Relaxed structures: TaMoS3Se

In TaMoS3Se, one S atom in 12 (site 1 of 3) was replaced by P, Sb or Bi. All runs used one cell of 24 atoms, in which the atoms and the lattice relaxed.

P substituting for S (site 1 of 3) in TaMoS3Se (P3m1), 1 in 12, relaxed in rev-vdW-DF2 (VASP):
{"group": "P3m1", "cell": {"a": 6.566, "c": 12.347}, "sites": [["Mo", "1a", 0, 0, 0.7429], ["Mo", "3d", 0.5, 0, 0.7419], ["P", "1a", 0, 0, 0.3838], ["S", "1a", 0, 0, 0.1223], ["S", "1c", "2/3", "1/3", 0.6197], ["S", "3d", 0.1659, 0.3318, 0.6198], ["S", "3d", 0.5001, 0.0002, 0.1245], ["S", "3d", 0.5003, 0.0007, 0.3802], ["Se", "1c", "2/3", "1/3", 0.8795], ["Se", "3d", 0.167, 0.334, 0.8797], ["Ta", "1c", "2/3", "1/3", 0.2519], ["Ta", "3d", 0.1643, 0.3286, 0.2539]]}

Sb substituting for S (site 1 of 3) in TaMoS3Se (P3m1), 1 in 12, relaxed in r2SCAN+D3(BJ) (VASP):
{"group": "P3m1", "cell": {"a": 6.521, "c": 12.8}, "sites": [["Mo", "1a", 0, 0, 0.7481], ["Mo", "3d", 0.5004, 0.0007, 0.7483], ["S", "1a", 0, 0, 0.1173], ["S", "1c", "2/3", "1/3", 0.6294], ["S", "3d", 0.0043, 0.5021, 0.1215], ["S", "3d", 0.1671, 0.3343, 0.6304], ["S", "3d", 0.5005, 0.001, 0.3672], ["Sb", "1a", 0, 0, 0.4167], ["Se", "1c", "2/3", "1/3", 0.88], ["Se", "3d", 0.1666, 0.3332, 0.8798], ["Ta", "1c", "2/3", "1/3", 0.2451], ["Ta", "3d", 0.1623, 0.3246, 0.2407]]}

Sb substituting for S (site 1 of 3) in TaMoS3Se (P3m1), 1 in 12, relaxed in rev-vdW-DF2 (VASP):
{"group": "P3m1", "cell": {"a": 6.509, "c": 12.813}, "sites": [["Mo", "1a", 0, 0, 0.7484], ["Mo", "3d", 0.5005, 0.0009, 0.7486], ["S", "1a", 0, 0, 0.115], ["S", "1c", "2/3", "1/3", 0.6286], ["S", "3d", 0.0039, 0.5019, 0.1194], ["S", "3d", 0.1672, 0.3344, 0.6297], ["S", "3d", 0.5008, 0.0016, 0.3684], ["Sb", "1a", 0, 0, 0.4189], ["Se", "1c", "2/3", "1/3", 0.882], ["Se", "3d", 0.1666, 0.3331, 0.8818], ["Ta", "1c", "2/3", "1/3", 0.2445], ["Ta", "3d", 0.1629, 0.3258, 0.2398]]}

Bi substituting for S (site 1 of 3) in TaMoS3Se (P3m1), 1 in 12, relaxed in r2SCAN+D3(BJ) (VASP):
{"group": "P3m1", "cell": {"a": 6.505, "c": 12.912}, "sites": [["Bi", "1a", 0, 0, 0.4228], ["Mo", "1a", 0, 0, 0.7505], ["Mo", "3d", 0.5005, 0.001, 0.7507], ["S", "1a", 0, 0, 0.1147], ["S", "1c", "2/3", "1/3", 0.6325], ["S", "3d", 0.0043, 0.5022, 0.1189], ["S", "3d", 0.1674, 0.3347, 0.6337], ["S", "3d", 0.5011, 0.0022, 0.364], ["Se", "1c", "2/3", "1/3", 0.8817], ["Se", "3d", 0.1666, 0.3331, 0.8813], ["Ta", "1c", "2/3", "1/3", 0.2415], ["Ta", "3d", 0.1627, 0.3254, 0.2368]]}

Bi substituting for S (site 1 of 3) in TaMoS3Se (P3m1), 1 in 12, relaxed in rev-vdW-DF2 (VASP):
{"group": "P3m1", "cell": {"a": 6.498, "c": 12.932}, "sites": [["Bi", "1a", 0, 0, 0.4242], ["Mo", "1a", 0, 0, 0.7509], ["Mo", "3d", 0.5006, 0.0012, 0.7511], ["S", "1a", 0, 0, 0.1125], ["S", "1c", "2/3", "1/3", 0.632], ["S", "3d", 0.0039, 0.502, 0.1169], ["S", "3d", 0.1674, 0.3348, 0.6333], ["S", "3d", 0.5014, 0.0029, 0.3646], ["Se", "1c", "2/3", "1/3", 0.8837], ["Se", "3d", 0.1665, 0.3331, 0.8833], ["Ta", "1c", "2/3", "1/3", 0.2407], ["Ta", "3d", 0.1632, 0.3263, 0.2361]]}
